Relaxed structures: Ba3SrZn3F14

In Ba3SrZn3F14, every F atom was replaced by H, Cl or Br. Each began in the structure of Ba3SrZn3F14, and the atoms and the lattice relaxed within its symmetry.

Ba3SrZn3H14 (P31m), unstable to distortion according to a learned potential, relaxed in PBEsol (GPAW):
{"group": "P31m", "cell": {"a": 6.941, "c": 6.596}, "sites": [["Ba", "1a", 0, 0, 0.9784], ["Ba", "2b", "1/3", "2/3", 0.2681], ["H", "2b", "1/3", "2/3", 0.7032], ["H", "3c", 0, 0.3775, 0.506], ["H", "3c", 0, 0.4042, 0.9646], ["H", "3c", 0, 0.734, 0.7173], ["H", "3c", 0, 0.741, 0.2523], ["Sr", "1a", 0, 0, 0.4895], ["Zn", "3c", 0, 0.4961, 0.7294]]}

Ba3SrZn3Cl14 (P31m), relaxed in PBEsol (GPAW):
{"group": "P31m", "cell": {"a": 8.529, "c": 8.286}, "sites": [["Ba", "1a", 0, 0, 0.9932], ["Ba", "2b", "1/3", "2/3", 0.24], ["Cl", "2b", "1/3", "2/3", 0.7336], ["Cl", "3c", 0, 0.3891, 0.473], ["Cl", "3c", 0, 0.3943, 0.9952], ["Cl", "3c", 0, 0.7375, 0.2448], ["Cl", "3c", 0, 0.7603, 0.723], ["Sr", "1a", 0, 0, 0.474], ["Zn", "3c", 0, 0.4894, 0.7322]]}

Ba3SrZn3Br14 (P31m), unstable to distortion according to a learned potential, relaxed in PBEsol (GPAW):
{"group": "P31m", "cell": {"a": 9.074, "c": 8.632}, "sites": [["Ba", "1a", 0, 0, 0.9946], ["Ba", "2b", "1/3", "2/3", 0.2393], ["Br", "2b", "1/3", "2/3", 0.734], ["Br", "3c", 0, 0.3897, 0.4688], ["Br", "3c", 0, 0.3934, 0.9996], ["Br", "3c", 0, 0.7376, 0.2438], ["Br", "3c", 0, 0.7622, 0.7239], ["Sr", "1a", 0, 0, 0.4721], ["Zn", "3c", 0, 0.4915, 0.7326]]}
